Computed properties of Hf2Pt2GaBi (P-4m2)

This crystal was derived from Hf2Pt2GaBi (I-42d) by rearranging the Ga and Bi atoms into a pattern of space group P-4m2.

VASP relaxed the cell in r2SCAN, with PBE PAW potentials (Ga_d, Hf_pv, Pt, Bi_d), a 450 eV cutoff, Gaussian smearing of 0.02 eV. A copy was also relaxed with PBEsol (VASP) and the machine-learned potential PET-OMat-S+D3(BJ).

Computing times, on virtual CPUs of a shared AMD EPYC server
Method | k-points | One run
r2SCAN (VASP) | 5×5×4 | not given
r2SCAN (GPAW) | 5×5×4 | 2.6 min on 2 CPUs
PBEsol (VASP) | 5×5×4 | not given
SCAN (GPAW) | 5×5×4 | 2.8 min on 2 CPUs
CAM-B3LYP (VASP) | 3×3×2 | not given
HSE06 (VASP) | 4×4×3 | not given
G0W0@HSE06 (VASP) | 3×3×2 | not given
QSGW (VASP) | 2×2×2 | not given
PET-OMat-S+D3(BJ) | n/a | under 1 s on 1 CPU
One run is the wall time to compute the 6-atom cell from scratch, at fixed geometry with those k-points, plus any analysis of its bands, orbitals and charges, which differs between methods. Semilocal runs correct the energies, forces and stresses of HSE06 (VASP) for a coarse k-mesh, and a single run's time leaves them out.

Spin-orbit coupling is left out of the properties listed below, though the crystal holds Bi and Pt.

The crystal is tetragonal (P-4m2). Its primitive cell in fractional coordinates:
a, b, c = 4.461, 4.461, 6.301 Å; α, β, γ = 90°, 90°, 90°
Ga 0.5 0.5 0.5
Bi 0 0 0
Hf 0.5 0.5 0
Hf 0 0 0.5
Pt 0 0.5 0.7387
Pt 0.5 0 0.2613

Band gap (eV): r2SCAN gives 0.77, PBEsol gives 0.63
Formation energy (eV/atom): r2SCAN gives −0.902, PBEsol gives −0.798, PET-OMat-S+D3(BJ) gives −0.764
Volume per atom (Å³): r2SCAN gives 20.90, PBEsol gives 20.58, PET-OMat-S+D3(BJ) gives 20.75
Bulk modulus (GPa): r2SCAN gives 147, PBEsol gives 148, PET-OMat-S+D3(BJ) gives 149

In r2SCAN the gap is direct; the valence edge is mainly Hf d and Pt p; the conduction edge is mainly Pt d and Hf d. QSGW tends to overestimate gaps. The self-consistent QSGW in the program VASP gives a band gap of 0.84 eV. CAM-B3LYP typically makes a semiconductor's gap 2.5 eV too wide. The hybrid CAM-B3LYP in the program VASP disagrees on the band gap, giving 3.24 eV. BLYP in the program Quantum ESPRESSO disagrees on the band gap, giving 0.00 eV.

At 0 K, PBEsol finds no imaginary vibration at the zone centre.